Relaxed structures: Fe6AlInC2

The amount of Hf in Fe6AlInC2 was varied, by putting it in place of one Fe atom in cells of 20 and 10 atoms. In each cell the atoms and the lattice relaxed.

Fe6AlInC2 (Fm-3m), spin-polarized, relaxed in r2SCAN+rVV10 (doubtful):
{"group": "Fm-3m", "cell": {"a": 7.679}, "sites": [["Al", "4b", 0, 0, 0.5], ["C", "8c", 0.25, 0.25, 0.25], ["Fe", "24d", 0, 0.25, 0.25], ["In", "4a", 0, 0, 0]]}

Hf substituting for Fe in Fe6AlInC2 (Fm-3m), 8.33% Hf, spin-polarized, relaxed in PBEsol:
{"group": "Pmmm", "cell": {"a": 5.343, "b": 5.382, "c": 7.859}, "sites": [["Al", "1c", 0, 0, 0.5], ["Al", "1f", 0.5, 0.5, 0], ["C", "2r", 0, 0.5, 0.2487], ["C", "2s", 0.5, 0, 0.2314], ["Fe", "8A", 0.2505, 0.2535, 0.2398], ["Fe", "1b", 0.5, 0, 0], ["Fe", "1e", 0, 0.5, 0], ["Fe", "1g", 0, 0.5, 0.5], ["Hf", "1d", 0.5, 0, 0.5], ["In", "1a", 0, 0, 0], ["In", "1h", 0.5, 0.5, 0.5]]}

Hf substituting for Fe in Fe6AlInC2 (Fm-3m), 8.33% Hf, spin-polarized, relaxed in r2SCAN+rVV10 (doubtful):
{"group": "Pmmm", "cell": {"a": 5.444, "b": 5.482, "c": 8.064}, "sites": [["Al", "1c", 0, 0, 0.5], ["Al", "1f", 0.5, 0.5, 0], ["C", "2r", 0, 0.5, 0.2554], ["C", "2s", 0.5, 0, 0.2329], ["Fe", "8A", 0.2505, 0.2577, 0.2355], ["Fe", "1b", 0.5, 0, 0], ["Fe", "1e", 0, 0.5, 0], ["Fe", "1g", 0, 0.5, 0.5], ["Hf", "1d", 0.5, 0, 0.5], ["In", "1a", 0, 0, 0], ["In", "1h", 0.5, 0.5, 0.5]]}
